Relaxed structures: Si3C

A uniaxial stress strained Si3C along [11-20]. Positive strain is tensile. The atoms and the rest of the lattice relaxed, so that the only stress is the imposed one.

Si3C (P-3m1), relaxed in vdW-DF2 (VASP):
{"group": "P-3m1", "cell": {"a": 3.515, "c": 11.855}, "sites": [["C", "2d", "1/3", "2/3", 0.7068], ["Si", "2d", "1/3", "2/3", 0.0409], ["Si", "2d", "1/3", "2/3", 0.2423], ["Si", "2d", "1/3", "2/3", 0.5423]]}

Si3C (P-3m1), relaxed in HSE06 (our DFT code):
{"group": "P-3m1", "cell": {"a": 3.4, "c": 11.704}, "sites": [["C", "2d", "1/3", "2/3", 0.7081], ["Si", "2d", "1/3", "2/3", 0.0446], ["Si", "2d", "1/3", "2/3", 0.2452], ["Si", "2d", "1/3", "2/3", 0.5451]]}

Si3C (P-3m1), relaxed in HSE12s (our DFT code):
{"group": "P-3m1", "cell": {"a": 3.393, "c": 11.686}, "sites": [["C", "2d", "1/3", "2/3", 0.708], ["Si", "2d", "1/3", "2/3", 0.0447], ["Si", "2d", "1/3", "2/3", 0.2453], ["Si", "2d", "1/3", "2/3", 0.5452]]}

Si3C (P-3m1), +1% uniaxial strain along [11-20], relaxed in r2SCAN (our DFT code):
{"group": "C2/m", "cell": {"a": 5.882, "b": 3.438, "c": 11.716, "beta": 90.02}, "sites": [["C", "4i", 0.1673, 0.5, 0.2919], ["Si", "4i", 0.1662, 0.5, 0.7551], ["Si", "4i", 0.1677, 0.5, 0.4552], ["Si", "4i", 0.1679, 0.5, 0.9556]]}

Si3C (P-3m1), +1% uniaxial strain along [11-20], relaxed in PBEsol (our DFT code):
{"group": "C2/m", "cell": {"a": 5.819, "b": 3.404, "c": 11.76, "beta": 90.01}, "sites": [["C", "4i", 0.1674, 0.5, 0.2916], ["Si", "4i", 0.1666, 0.5, 0.7538], ["Si", "4i", 0.168, 0.5, 0.4536], ["Si", "4i", 0.168, 0.5, 0.9532]]}

Si3C (P-3m1), +1% uniaxial strain along [11-20], relaxed in HSE06 (our DFT code):
{"group": "C2/m", "cell": {"a": 5.868, "b": 3.434, "c": 11.692, "beta": 90.01}, "sites": [["C", "4i", 0.1677, 0.5, 0.2918], ["Si", "4i", 0.1659, 0.5, 0.755], ["Si", "4i", 0.1679, 0.5, 0.9558], ["Si", "4i", 0.1682, 0.5, 0.455]]}

Si3C (P-3m1), +1% uniaxial strain along [11-20], relaxed in HSE12s (our DFT code):
{"group": "C2/m", "cell": {"a": 5.857, "b": 3.428, "c": 11.674, "beta": 90.01}, "sites": [["C", "4i", 0.1677, 0.5, 0.2919], ["Si", "4i", 0.1658, 0.5, 0.7548], ["Si", "4i", 0.1678, 0.5, 0.9557], ["Si", "4i", 0.1682, 0.5, 0.455]]}

Si3C (P-3m1), +2% uniaxial strain along [11-20], relaxed in r2SCAN (our DFT code):
{"group": "C2/m", "cell": {"a": 5.867, "b": 3.472, "c": 11.701, "beta": 90.04}, "sites": [["C", "4i", 0.168, 0.5, 0.2919], ["Si", "4i", 0.1656, 0.5, 0.7551], ["Si", "4i", 0.1688, 0.5, 0.4554], ["Si", "4i", 0.169, 0.5, 0.9559]]}

Si3C (P-3m1), +2% uniaxial strain along [11-20], relaxed in PBEsol (our DFT code):
{"group": "C2/m", "cell": {"a": 5.803, "b": 3.437, "c": 11.74, "beta": 90.0}, "sites": [["C", "4i", 0.1682, 0.5, 0.2915], ["Si", "4i", 0.1664, 0.5, 0.7537], ["Si", "4i", 0.1692, 0.5, 0.4538], ["Si", "4i", 0.1692, 0.5, 0.9536]]}

Si3C (P-3m1), +2% uniaxial strain along [11-20], relaxed in HSE06 (our DFT code):
{"group": "C2/m", "cell": {"a": 5.854, "b": 3.468, "c": 11.676, "beta": 90.02}, "sites": [["C", "4i", 0.1686, 0.5, 0.2917], ["Si", "4i", 0.1652, 0.5, 0.7552], ["Si", "4i", 0.169, 0.5, 0.9562], ["Si", "4i", 0.1694, 0.5, 0.4552]]}

Si3C (P-3m1), +2% uniaxial strain along [11-20], relaxed in HSE12s (our DFT code):
{"group": "C2/m", "cell": {"a": 5.842, "b": 3.461, "c": 11.659, "beta": 90.03}, "sites": [["C", "4i", 0.1685, 0.5, 0.2918], ["Si", "4i", 0.1651, 0.5, 0.755], ["Si", "4i", 0.1689, 0.5, 0.9562], ["Si", "4i", 0.1694, 0.5, 0.4551]]}

Si3C (P-3m1), +3% uniaxial strain along [11-20], relaxed in r2SCAN (our DFT code):
{"group": "C2/m", "cell": {"a": 5.847, "b": 3.506, "c": 11.689, "beta": 90.08}, "sites": [["C", "4i", 0.1688, 0.5, 0.2919], ["Si", "4i", 0.165, 0.5, 0.7551], ["Si", "4i", 0.17, 0.5, 0.4556], ["Si", "4i", 0.1702, 0.5, 0.9562]]}

Si3C (P-3m1), +3% uniaxial strain along [11-20], relaxed in PBEsol (our DFT code):
{"group": "C2/m", "cell": {"a": 5.784, "b": 3.471, "c": 11.718, "beta": 90.0}, "sites": [["C", "4i", 0.1692, 0.5, 0.7085], ["Si", "4i", 0.166, 0.5, 0.2463], ["Si", "4i", 0.1705, 0.5, 0.546], ["Si", "4i", 0.1706, 0.5, 0.0461]]}

Si3C (P-3m1), +3% uniaxial strain along [11-20], relaxed in LDA (GPAW):
{"group": "C2/m", "cell": {"a": 5.755, "b": 3.453, "c": 11.66, "beta": 90.02}, "sites": [["C", "4i", 0.1691, 0.5, 0.7085], ["Si", "4i", 0.166, 0.5, 0.2461], ["Si", "4i", 0.1705, 0.5, 0.5459], ["Si", "4i", 0.1706, 0.5, 0.046]]}

Si3C (P-3m1), +3% uniaxial strain along [11-20], relaxed in vdW-DF2 (VASP):
{"group": "C2/m", "cell": {"a": 6.043, "b": 3.62, "c": 11.825, "beta": 90.19}, "sites": [["C", "4i", 0.1678, 0.5, 0.2933], ["Si", "4i", 0.1639, 0.5, 0.7577], ["Si", "4i", 0.1689, 0.5, 0.9598], ["Si", "4i", 0.1696, 0.5, 0.4582]]}

Si3C (P-3m1), +3% uniaxial strain along [11-20], relaxed in HSE06 (our DFT code):
{"group": "C2/m", "cell": {"a": 5.839, "b": 3.502, "c": 11.661, "beta": 90.03}, "sites": [["C", "4i", 0.1695, 0.5, 0.2917], ["Si", "4i", 0.1644, 0.5, 0.7552], ["Si", "4i", 0.1699, 0.5, 0.9566], ["Si", "4i", 0.1706, 0.5, 0.4554]]}

Si3C (P-3m1), +3% uniaxial strain along [11-20], relaxed in HSE12s (our DFT code):
{"group": "C2/m", "cell": {"a": 5.83, "b": 3.495, "c": 11.643, "beta": 90.04}, "sites": [["C", "4i", 0.1694, 0.5, 0.2918], ["Si", "4i", 0.1644, 0.5, 0.7551], ["Si", "4i", 0.1698, 0.5, 0.9565], ["Si", "4i", 0.1705, 0.5, 0.4553]]}

Si3C (P-3m1), +3% uniaxial strain along [11-20], other dimensions held, relaxed in r2SCAN (our DFT code):
{"group": "C2/m", "cell": {"a": 5.896, "b": 3.506, "c": 11.732, "beta": 90.0}, "sites": [["C", "4i", 0.168, 0.5, 0.2921], ["Si", "4i", 0.1653, 0.5, 0.7554], ["Si", "4i", 0.1692, 0.5, 0.4558], ["Si", "4i", 0.1693, 0.5, 0.9566]]}

Si3C (P-3m1), +3% uniaxial strain along [11-20], other dimensions held, relaxed in PBEsol (our DFT code):
{"group": "C2/m", "cell": {"a": 5.837, "b": 3.471, "c": 11.781, "beta": 90.0}, "sites": [["C", "4i", 0.1684, 0.5, 0.2919], ["Si", "4i", 0.1661, 0.5, 0.7539], ["Si", "4i", 0.1695, 0.5, 0.4543], ["Si", "4i", 0.1696, 0.5, 0.9543]]}

Si3C (P-3m1), +3% uniaxial strain along [11-20], other dimensions held, relaxed in HSE06 (our DFT code):
{"group": "C2/m", "cell": {"a": 5.888, "b": 3.502, "c": 11.705, "beta": 90.0}, "sites": [["C", "4i", 0.1687, 0.5, 0.292], ["Si", "4i", 0.1648, 0.5, 0.7553], ["Si", "4i", 0.1692, 0.5, 0.9568], ["Si", "4i", 0.1697, 0.5, 0.4557]]}

Si3C (P-3m1), +3% uniaxial strain along [11-20], other dimensions held, relaxed in HSE12s (our DFT code):
{"group": "C2/m", "cell": {"a": 5.878, "b": 3.495, "c": 11.683, "beta": 90.0}, "sites": [["C", "4i", 0.1688, 0.5, 0.2921], ["Si", "4i", 0.1646, 0.5, 0.7552], ["Si", "4i", 0.1692, 0.5, 0.9568], ["Si", "4i", 0.1697, 0.5, 0.4556]]}
